Relaxed structures: Nb2AlC

Biaxial strain was applied to Nb2AlC in the (0001) plane. Positive strain is tensile. Indices refer to the conventional cell of the ordered crystal (P63/mmc). The atoms and the rest of the lattice relaxed, so that the only stress is the imposed one.

Nb2AlC (P63/mmc), -1.5% biaxial strain in the (0001) plane, relaxed in PBE (Quantum ESPRESSO):
{"group": "P6_3/mmc", "cell": {"a": 3.069, "c": 14.095}, "sites": [["Al", "2d", "1/3", "2/3", 0.75], ["C", "2a", 0, 0, 0], ["Nb", "4f", "1/3", "2/3", 0.0895]]}

Nb2AlC (P63/mmc), -0.75% biaxial strain in the (0001) plane, relaxed in PBE (Quantum ESPRESSO):
{"group": "P6_3/mmc", "cell": {"a": 3.093, "c": 14.012}, "sites": [["Al", "2d", "1/3", "2/3", 0.75], ["C", "2a", 0, 0, 0], ["Nb", "4f", "1/3", "2/3", 0.0893]]}

Nb2AlC (P63/mmc), +0.75% biaxial strain in the (0001) plane, relaxed in PBE (Quantum ESPRESSO):
{"group": "P6_3/mmc", "cell": {"a": 3.139, "c": 13.846}, "sites": [["Al", "2d", "1/3", "2/3", 0.75], ["C", "2a", 0, 0, 0], ["Nb", "4f", "1/3", "2/3", 0.0889]]}

Nb2AlC (P63/mmc), +1.5% biaxial strain in the (0001) plane, relaxed in PBE (Quantum ESPRESSO):
{"group": "P6_3/mmc", "cell": {"a": 3.163, "c": 13.765}, "sites": [["Al", "2d", "1/3", "2/3", 0.75], ["C", "2a", 0, 0, 0], ["Nb", "4f", "1/3", "2/3", 0.0886]]}

Nb2AlC (P63/mmc), +1.5% biaxial strain in the (0001) plane, other dimensions held, relaxed in PBE (Quantum ESPRESSO):
{"group": "P6_3/mmc", "cell": {"a": 3.163, "c": 13.928}, "sites": [["Al", "2d", "1/3", "2/3", 0.75], ["C", "2a", 0, 0, 0], ["Nb", "4f", "1/3", "2/3", 0.0881]]}
